Relaxed structures: La2RuVO6

Hydrostatic pressure was applied to La2RuVO6. The atoms and the lattice relaxed at each pressure.

La2RuVO6 (P4/mmm), at 2.5 GPa, spin-polarized, relaxed in PBE (VASP):
{"group": "P4/mmm", "cell": {"a": 3.978, "c": 7.66}, "sites": [["La", "2g", 0, 0, 0.245], ["O", "2e", 0, 0.5, 0.5], ["O", "2f", 0, 0.5, 0], ["O", "2h", 0.5, 0.5, 0.2571], ["Ru", "1c", 0.5, 0.5, 0], ["V", "1d", 0.5, 0.5, 0.5]]}

La2RuVO6 (P4/mmm), at 5 GPa, spin-polarized, relaxed in PBE (VASP):
{"group": "P4/mmm", "cell": {"a": 3.958, "c": 7.642}, "sites": [["La", "2g", 0, 0, 0.245], ["O", "2e", 0, 0.5, 0.5], ["O", "2f", 0, 0.5, 0], ["O", "2h", 0.5, 0.5, 0.2569], ["Ru", "1c", 0.5, 0.5, 0], ["V", "1d", 0.5, 0.5, 0.5]]}

La2RuVO6 (P4/mmm), at 7.5 GPa, spin-polarized, relaxed in PBE (VASP):
{"group": "P4/mmm", "cell": {"a": 3.938, "c": 7.626}, "sites": [["La", "2g", 0, 0, 0.245], ["O", "2e", 0, 0.5, 0.5], ["O", "2f", 0, 0.5, 0], ["O", "2h", 0.5, 0.5, 0.2568], ["Ru", "1c", 0.5, 0.5, 0], ["V", "1d", 0.5, 0.5, 0.5]]}
